Relaxed structures: Cs2TeN2

In Cs2TeN2, every Te atom was replaced by S or Se. Each began in the structure of Cs2TeN2, and the atoms and the lattice relaxed within its symmetry.

Cs2TeN2 (R-3m), relaxed in HSE06 (VASP):
{"group": "R-3m", "cell": {"a": 6.393, "c": 15.79}, "sites": [["Cs", "6c", 0, 0, 0.2501], ["N", "6c", 0, 0, 0.465], ["Te", "3a", 0, 0, 0]]}

Cs2TeN2 (R-3m), relaxed in WC (GPAW):
{"group": "R-3m", "cell": {"a": 6.215, "c": 15.448}, "sites": [["Cs", "6c", 0, 0, 0.2498], ["N", "6c", 0, 0, 0.4641], ["Te", "3a", 0, 0, 0]]}

Cs2TeN2 (R-3m), relaxed in MS-PBEl (VASP):
{"group": "R-3m", "cell": {"a": 6.538, "c": 16.132}, "sites": [["Cs", "6c", 0, 0, 0.2501], ["N", "6c", 0, 0, 0.4653], ["Te", "3a", 0, 0, 0]]}

Cs2TeN2 (R-3m), relaxed in SCAN (VASP):
{"group": "R-3m", "cell": {"a": 6.302, "c": 15.676}, "sites": [["Cs", "6c", 0, 0, 0.2497], ["N", "6c", 0, 0, 0.4645], ["Te", "3a", 0, 0, 0]]}

Cs2TeN2 (R-3m), relaxed in AM05 (SIESTA):
{"group": "R-3m", "cell": {"a": 6.278, "c": 15.718}, "sites": [["Cs", "6c", 0, 0, 0.2487], ["N", "6c", 0, 0, 0.4636], ["Te", "3a", 0, 0, 0]]}

Cs2SN2 (R-3m), relaxed in HSE06 (VASP):
{"group": "R-3m", "cell": {"a": 5.866, "c": 15.077}, "sites": [["Cs", "6c", 0, 0, 0.2487], ["N", "6c", 0, 0, 0.4633], ["S", "3a", 0, 0, 0]]}

Cs2SN2 (R-3m), relaxed in WC (GPAW):
{"group": "R-3m", "cell": {"a": 5.699, "c": 14.711}, "sites": [["Cs", "6c", 0, 0, 0.2477], ["N", "6c", 0, 0, 0.4622], ["S", "3a", 0, 0, 0]]}

Cs2SN2 (R-3m), relaxed in MS-PBEl (VASP):
{"group": "R-3m", "cell": {"a": 5.989, "c": 15.422}, "sites": [["Cs", "6c", 0, 0, 0.2493], ["N", "6c", 0, 0, 0.4637], ["S", "3a", 0, 0, 0]]}

Cs2SN2 (R-3m), relaxed in SCAN (VASP):
{"group": "R-3m", "cell": {"a": 5.777, "c": 14.877}, "sites": [["Cs", "6c", 0, 0, 0.2466], ["N", "6c", 0, 0, 0.4625], ["S", "3a", 0, 0, 0]]}

Cs2SN2 (R-3m), relaxed in AM05 (SIESTA):
{"group": "R-3m", "cell": {"a": 5.759, "c": 14.927}, "sites": [["Cs", "6c", 0, 0, 0.2476], ["N", "6c", 0, 0, 0.4615], ["S", "3a", 0, 0, 0]]}

Cs2SeN2 (R-3m), relaxed in HSE06 (VASP):
{"group": "R-3m", "cell": {"a": 6.048, "c": 15.309}, "sites": [["Cs", "6c", 0, 0, 0.2487], ["N", "6c", 0, 0, 0.4638], ["Se", "3a", 0, 0, 0]]}

Cs2SeN2 (R-3m), relaxed in WC (GPAW):
{"group": "R-3m", "cell": {"a": 5.871, "c": 14.945}, "sites": [["Cs", "6c", 0, 0, 0.2479], ["N", "6c", 0, 0, 0.4628], ["Se", "3a", 0, 0, 0]]}

Cs2SeN2 (R-3m), relaxed in MS-PBEl (VASP):
{"group": "R-3m", "cell": {"a": 6.177, "c": 15.639}, "sites": [["Cs", "6c", 0, 0, 0.2491], ["N", "6c", 0, 0, 0.4642], ["Se", "3a", 0, 0, 0]]}

Cs2SeN2 (R-3m), relaxed in SCAN (VASP):
{"group": "R-3m", "cell": {"a": 5.945, "c": 15.16}, "sites": [["Cs", "6c", 0, 0, 0.2478], ["N", "6c", 0, 0, 0.4632], ["Se", "3a", 0, 0, 0]]}

Cs2SeN2 (R-3m), relaxed in AM05 (SIESTA):
{"group": "R-3m", "cell": {"a": 5.941, "c": 15.173}, "sites": [["Cs", "6c", 0, 0, 0.2475], ["N", "6c", 0, 0, 0.4622], ["Se", "3a", 0, 0, 0]]}
